Relaxed structures: Fe2SiO4

In Fe2SiO4, a fraction x of the Si atoms was replaced by Ge. Every composition used one cell of 14 atoms with 2 of these sites, and the atoms and the lattice relaxed.

Fe2GeO4 (Fd-3m), spin-polarized, relaxed in LDA (VASP):
{"group": "Fd-3m", "origin": 2, "cell": {"a": 8.26}, "sites": [["Fe", "16d", 0, 0, 0.5], ["Ge", "8a", 0.125, 0.125, 0.125], ["O", "32e", 0.0009, 0.0009, 0.2491]]}
